Relaxed structures: BaNi2As2

Films of BaNi2As2 with (001) faces were cut to different thicknesses. Each has the bulk's composition, and bare surfaces. Indices refer to the conventional cell of the ordered crystal (C2/m). The in-plane lattice was held at the bulk's, and all atoms relaxed.

BaNi2As2 (C2/m), relaxed in PBE (VASP):
{"group": "C2/m", "cell": {"a": 12.358, "b": 4.182, "c": 4.207, "beta": 109.38}, "sites": [["As", "4i", 0.1563, 0.5, 0.6324], ["Ba", "2a", 0, 0, 0], ["Ni", "4i", 0.2487, 0, 0.782]]}

The (001) surface of BaNi2As2 (C2/m), 4.0 Å film, relaxed in PBE (VASP):
5
Lattice="4.1819 0 0 -2.0909 6.1791 0 0 0 15.9214" pbc="T T F"
As 2.091 0.956 6.549
Ni 0 1.665 7.214
Ba 2.091 4.782 7.961
Ni 2.091 1.72 8.707
As 0 2.429 9.373

The (001) surface of BaNi2As2 (C2/m), 7.9 Å film, relaxed in PBE (VASP):
10
Lattice="4.1819 0 0 -2.0909 6.1791 0 0 0 19.8912" pbc="T T F"
As 2.091 1.546 6.571
Ni 0 2.122 7.366
Ba 2.091 5.012 7.644
Ni 2.091 1.674 8.894
As 0 2.355 9.672
As 0 5.813 10.219
Ni 0 0.315 10.998
Ba 2.091 3.156 12.247
Ni 0 6.045 12.525
As 0 0.443 13.32

The (001) surface of BaNi2As2 (C2/m), 11.9 Å film, relaxed in PBE (VASP):
15
Lattice="4.1819 0 0 -2.0909 6.1791 0 0 0 23.861" pbc="T T F"
As 2.091 1.337 6.526
Ni 0 1.947 7.277
Ba 2.091 4.899 7.744
Ni 2.091 1.505 8.86
As 0 2.383 9.517
As 0 5.85 10.421
Ni 0 0.568 11.104
Ba 2.091 3.386 11.93
Ni 2.091 0.024 12.757
As 0 0.921 13.44
As 0 4.388 14.344
Ni 2.091 5.266 15.001
Ba 2.091 1.872 16.117
Ni 0 4.824 16.584
As 2.091 5.434 17.335
